Relaxed structures: HfZrO4

Films of HfZrO4 with (100) faces were cut to different thicknesses. Each has the bulk's composition, and bare surfaces. The in-plane lattice was held at the bulk's, and all atoms relaxed.

The (100) surface of HfZrO4 (I-4m2), 8.0 Å film, relaxed in PBE (Quantum ESPRESSO):
24
Lattice="4.0267 0 0 0 10.692 0 0 0 19.0299" pbc="T T F"
O 0 5.835 6.389
O 2.013 7.559 6.359
O 2.013 3.388 6.47
O 0 9.971 6.458
Zr 2.013 5.314 6.7
Hf 0 8.022 6.681
Zr 0 0.011 8.301
O 2.013 0.546 8.356
O 0 2.172 8.371
Hf 2.013 2.673 8.351
O 2.013 4.891 8.62
O 0 8.425 8.59
O 2.013 3.079 10.44
O 0 10.237 10.409
Zr 2.013 5.357 10.729
O 0 5.892 10.674
O 2.013 7.518 10.659
Hf 0 8.019 10.679
Hf 2.013 2.676 12.349
Zr 0 10.66 12.33
O 2.013 0.489 12.641
O 2.013 4.625 12.572
O 0 8.734 12.56
O 0 2.213 12.671
